Relaxed structures: Cd6S4SeTe

In Cd6S4SeTe, every Cd atom was replaced by Zn or Hg. Each began in the structure of Cd6S4SeTe, and the atoms and the lattice relaxed within its symmetry.

Zn6S4SeTe (P3m1), relaxed in PBEsol (GPAW):
{"group": "P3m1", "cell": {"a": 3.898, "c": 19.228}, "sites": [["S", "1a", 0, 0, 0.0374], ["S", "1b", "1/3", "2/3", 0.1959], ["S", "1b", "1/3", "2/3", 0.5482], ["S", "1b", "1/3", "2/3", 0.8788], ["Se", "1a", 0, 0, 0.7146], ["Te", "1a", 0, 0, 0.375], ["Zn", "1a", 0, 0, 0.1587], ["Zn", "1a", 0, 0, 0.5111], ["Zn", "1a", 0, 0, 0.8418], ["Zn", "1b", "1/3", "2/3", 0], ["Zn", "1b", "1/3", "2/3", 0.3155], ["Zn", "1b", "1/3", "2/3", 0.6689]]}

Hg6S4SeTe (P3m1), held on the lattice of Cd6S4SeTe, relaxed in r2SCAN (VASP):
{"group": "P3m1", "cell": {"a": 4.271, "c": 20.903}, "sites": [["Hg", "1a", 0, 0, 0.1593], ["Hg", "1a", 0, 0, 0.5105], ["Hg", "1a", 0, 0, 0.8421], ["Hg", "1b", "1/3", "2/3", 0.0006], ["Hg", "1b", "1/3", "2/3", 0.3163], ["Hg", "1b", "1/3", "2/3", 0.6695], ["S", "1a", 0, 0, 0.0368], ["S", "1b", "1/3", "2/3", 0.1957], ["S", "1b", "1/3", "2/3", 0.5472], ["S", "1b", "1/3", "2/3", 0.878], ["Se", "1a", 0, 0, 0.7145], ["Te", "1a", 0, 0, 0.3756]]}

Hg6S4SeTe (P3m1), held on the lattice of Cd6S4SeTe, relaxed in PBEsol (GPAW):
{"group": "P3m1", "cell": {"a": 4.215, "c": 20.729}, "sites": [["Hg", "1a", 0, 0, 0.1592], ["Hg", "1a", 0, 0, 0.5102], ["Hg", "1a", 0, 0, 0.8421], ["Hg", "1b", "1/3", "2/3", 0.0006], ["Hg", "1b", "1/3", "2/3", 0.3162], ["Hg", "1b", "1/3", "2/3", 0.669], ["S", "1a", 0, 0, 0.0369], ["S", "1b", "1/3", "2/3", 0.1958], ["S", "1b", "1/3", "2/3", 0.5471], ["S", "1b", "1/3", "2/3", 0.8781], ["Se", "1a", 0, 0, 0.7148], ["Te", "1a", 0, 0, 0.376]]}
